Trigonal Zn3CdHfO6 from first principles

Zn3CdHfO6 was derived from Mg3CdSnO6 (R3m; itself made from Zn3In2O6 by substitution) by replacing Sn by Hf, then replacing Mg by Zn.

Method
VASP relaxed the cell in r2SCAN, with PBE PAW potentials (O, Zn, Cd, Hf_pv), a 520 eV cutoff, Gaussian smearing of 0.1 eV. A copy was also relaxed with PBEsol (VASP) and the machine-learned potential MACE-MPA-0.

Computing times, on virtual CPUs of a shared Intel Xeon server
Method | k-points | One run
r2SCAN (VASP) | 10×10×10 | 4.1 min on 16 CPUs
PBEsol (VASP) | 10×10×10 | 1.8 min on 12 CPUs
r2SCAN-L (VASP) | 10×10×10 | 2.7 min on 12 CPUs
MACE-MPA-0 | n/a | under 1 s on 1 CPU
One run is the wall time to compute the 11-atom cell from scratch, at fixed geometry with those k-points, plus any analysis of its bands, orbitals and charges, which differs between methods.

The density of states is a broadened average over interpolated bands, and can be 20% or more from the value at the Fermi level itself.

Structure
Trigonal, R3m (No. 160, hexagonal axes), with a = 3.413 Å, c = 43.208 Å
O 3a (0, 0, 0.0903), 3a (0, 0, 0.9134), 3a (0, 0, 0.8049), 3a (0, 0, 0.1853), 3a (0, 0, 0.6939), 3a (0, 0, 0.3066)
Zn 3a (0, 0, 0.7358), 3a (0, 0, 0.2635), 3a (0, 0, 0.8699)
Cd 3a (0, 0, 0.9994)
Hf 3a (0, 0, 0.1368)

Properties
Formation energy (eV/atom): r2SCAN gives −1.839, PBEsol gives −1.671, MACE-MPA-0 gives −1.758
Volume per atom (Å³): r2SCAN gives 13.21, PBEsol gives 13.09, MACE-MPA-0 gives 13.46
Density of states within 0.4 eV of E_F (states/eV per atom): r2SCAN gives 0.26, PBEsol gives 0.27

It has no band gap in r2SCAN, and the states at the Fermi level are mainly O p. The hybrid HSE06 in the program VASP has no result, as it failed a test of convergence.

Stability
At 0 K, MACE-MPA-0 finds a vibration that is very soft or unstable.